Magnetic moments of MgCoF5 (C2/c)

The starting structure is Materials Project mp-1385961.

VASP relaxed the atoms and the lattice in PBE+U, with PBE PAW potentials (F, Mg, Co), a 520 eV cutoff, Gaussian smearing of 0.05 eV, U = 3.32 eV on Co d and 5×5×4 k-points along the computed cell's own vectors. r2SCAN was run once at that geometry, with no U, from the same starting spins. The spins are collinear and spin–orbit coupling is left out, so no moment has an orbital part. An atom's moment is the part within a sphere round it, so the atoms' moments needn't add up to the cell's. In a test, such moments on V to Ni lay typically 0.2 to 0.4 μB from measured ordered moments. In a test, a search of spin orders like the one below ended with antiparallel spins for three in four known antiferromagnets, and with parallel ones for seven in eight ferromagnets.

Computing times, on virtual CPUs of a shared Intel Xeon server
Method | k-points | Work | Runs | Total CPU time
PBE+U (VASP) | 5×5×4 | 1 cell of 14 atoms, relaxed | 16 | 18 h
r2SCAN (VASP) | 5×5×4 | 1 cell of 14 atoms, fixed geometry | 1 | 1.9 h
A total includes any relaxation, mostly from another method's geometry, and further runs for band edges, spin states, other properties or references, whose cells and meshes can differ.

The PBE+U formation energy is against the pure elements, each relaxed by the same method but with no U on Co. It includes the fitted corrections of Wang et al. (2021) that the Materials Project uses: −0.462 eV for each F and −1.638 eV for each Co. In a test on known compounds, such values lay typically 0.05 eV per atom from measured enthalpies, and over 0.18 in one case of ten. It doesn't show whether the crystal is stable against other compounds.

Net spin moment of the 14-atom cell: PBE+U gives 0.00 μB, r2SCAN gives 0.00 μB
Formation energy: PBE+U gives −2.883 eV/atom
Volume: PBE+U gives 12.36 Å³ per atom

In PBE+U the state given has antiparallel spins that cancel, and a gap at the computed k-points. Its spins started with sizes of 4 μB on Co. The crystal was first relaxed from a start with parallel spins, and two other patterns of signs were then tried at that geometry. The lower lay 17 meV per atom of Co below the first state, so it was relaxed in its turn and is the one given. The first had parallel spins, with a net moment of 8.00 μB for this cell. An order that wasn't tried may lie lower. The same was done from low starting moments on Co, which ended 98 meV per atom higher, with no moment on Co. The relaxation kept the symmetry of the atoms and their starting spins. Any distortions of under 0.02 Å were then averaged out.

The crystal is monoclinic (C2/c). Its 14-atom cell in fractional coordinates:
a, b, c = 5.239, 5.239, 7.39 Å; α, β, γ = 110.98°, 110.98°, 71.94°
F 0.8752 0.1248 0.75
F 0.1248 0.8752 0.25
F 0.7921 0.7273 0.8694
F 0.2727 0.2079 0.6306
F 0.287 0.6732 0.5456
F 0.3268 0.713 0.9544
F 0.713 0.3268 0.4544
F 0.6732 0.287 0.0456
F 0.7273 0.7921 0.3694
F 0.2079 0.2727 0.1306
Mg 0.4696 0.5304 0.25
Mg 0.5304 0.4696 0.75
Co 0 0 0.5
Co 0 0 0

Spin moments in μB, in the same order of atoms:
PBE+U: 0.00 0.00 −0.16 0.16 0.09 −0.09 0.09 −0.09 0.16 −0.16 0.00 0.00 3.27 −3.27
r2SCAN: 0.00 0.00 −0.17 0.17 0.09 −0.09 0.09 −0.09 0.17 −0.17 0.00 0.00 3.24 −3.24